Computed properties of Ba2AgAuSb2 (Pc)

Ba2AgAuSb2 was built from BaAgSb (I41md) by replacing 50% of the Ag by Au in an ordered pattern.

Method
Structure relaxed by r2SCAN in our DFT code. Also run on that structure: the hybrid HSE06 (VASP). Relaxed separately: PBEsol (our DFT code) and the machine-learned potential PET-MAD-S 1.6.

Computing times, on virtual CPUs of a shared Intel Xeon server
Method | k-points | One run
r2SCAN (our DFT code) | 5×5×5 | 2.9 min on 4 CPUs
r2SCAN (VASP) | 5×5×5 | not given
PBEsol (our DFT code) | 5×5×5 | 3.3 min on 2 CPUs
MS-PBEl (VASP) | 5×5×5 | not given
r2SCAN+SOC (our DFT code) | 5×5×5 | 4.5 min on 6 CPUs
TPSSh (VASP) | 3×3×3 | not given
HSE06 (VASP) | 3×3×3 | not given
PET-MAD-S 1.6 | n/a | under 1 s on 1 CPU
One run is the wall time to compute the 12-atom cell from scratch, at fixed geometry with those k-points, plus any analysis of its bands, orbitals and charges, which differs between methods.

Spin-orbit coupling is left out of the properties listed below, though the crystal holds Sb.

Structure
The crystal is monoclinic (Pc). Its primitive cell in POSCAR format:
Ba2AgAuSb2
1.0
-4.78 4.78 0
-4.7801 -4.7801 -0.001
2.3909 2.3909 8.3231
Au Ag Sb Ba
2 2 4 4
Direct
0.9985 0.4167 0.8326
0.7515 0.9167 0.3326
0.5002 0.9152 0.831
0.2498 0.4152 0.331
0.5013 0.0824 0.1655
0.999 0.5831 0.1657
0.751 0.0831 0.6657
0.2487 0.5824 0.6655
0.9991 0.9971 0.9993
0.5008 0.5026 0.9998
0.7509 0.4971 0.4993
0.2492 0.0026 0.4998

Stability
At 0 K, PET-MAD-S 1.6 finds no imaginary vibration in a supercell of 48 atoms.

Properties
Property | r2SCAN | HSE06 | PBEsol | PET-MAD-S 1.6
Band gap (eV) | 0.03 | 0.33 | 0.00 | n/a
Formation energy (eV/atom) | −0.957 | n/a | −0.823 | −0.972
Volume per atom (Å³) | 31.69 | n/a | 30.38 | 31.76
Bulk modulus (GPa) | n/a | n/a | n/a | 46